Relaxed structures: SnGe3Se2Te2

One point defect at a time was put into SnGe3Se2Te2: Se vacancy (next to 3 Ge and 3 Sn); Ge-on-Te antisite (3-fold site). The perfect cell has 32 atoms. Its lattice was held, and the atoms relaxed.

SnGe3Se2Te2 (R3m), relaxed in rev-vdW-DF2 (VASP):
{"group": "R3m", "cell": {"a": 4.158, "c": 42.381}, "sites": [["Ge", "3a", 0, 0, 0.0037], ["Ge", "3a", 0, 0, 0.4982], ["Ge", "3a", 0, 0, 0.7461], ["Se", "3a", 0, 0, 0.3674], ["Se", "3a", 0, 0, 0.625], ["Sn", "3a", 0, 0, 0.2558], ["Te", "3a", 0, 0, 0.1155], ["Te", "3a", 0, 0, 0.8674]]}

A neutral Se vacancy (next to 3 Ge and 3 Sn) in SnGe3Se2Te2 (R3m), 32-atom cell, relaxed in rev-vdW-DF2 (VASP):
{"group": "R3m", "cell": {"a": 8.317, "c": 42.381}, "sites": [["Ge", "3a", 0, 0, 0.2542], ["Ge", "3a", 0, 0, 0.5021], ["Ge", "3a", 0, 0, 0.9973], ["Ge", "9b", 0.0062, 0.5031, 0.9978], ["Ge", "9b", 0.167, 0.3339, 0.5873], ["Ge", "9b", 0.1697, 0.3394, 0.8339], ["Se", "3a", 0, 0, 0.6344], ["Se", "9b", 0.1675, 0.335, 0.9666], ["Se", "9b", 0.1684, 0.3368, 0.71], ["Sn", "3a", 0, 0, 0.745], ["Sn", "9b", 0.1786, 0.3572, 0.0751], ["Te", "3a", 0, 0, 0.1273], ["Te", "3a", 0, 0, 0.8837], ["Te", "9b", 0.0004, 0.5002, 0.1329], ["Te", "9b", 0.0004, 0.5002, 0.8847]]}

A neutral Ge-on-Te antisite (3-fold site) in SnGe3Se2Te2 (R3m), 32-atom cell, relaxed in rev-vdW-DF2 (VASP):
{"group": "R3m", "cell": {"a": 8.317, "c": 42.381}, "sites": [["Ge", "3a", 0, 0, 0.1295], ["Ge", "3a", 0, 0, 0.2538], ["Ge", "3a", 0, 0, 0.502], ["Ge", "3a", 0, 0, 0.9968], ["Ge", "9b", 0.0007, 0.5004, 0.9976], ["Ge", "9b", 0.17, 0.3401, 0.5862], ["Ge", "9b", 0.1825, 0.3651, 0.8305], ["Se", "3a", 0, 0, 0.3777], ["Se", "3a", 0, 0, 0.6338], ["Se", "9b", 0.0004, 0.5002, 0.6332], ["Se", "9b", 0.1669, 0.3338, 0.7092], ["Sn", "3a", 0, 0, 0.7444], ["Sn", "9b", 0.0105, 0.5053, 0.7473], ["Te", "3a", 0, 0, 0.883], ["Te", "9b", 0.0016, 0.5008, 0.8842], ["Te", "9b", 0.1672, 0.3345, 0.4661]]}
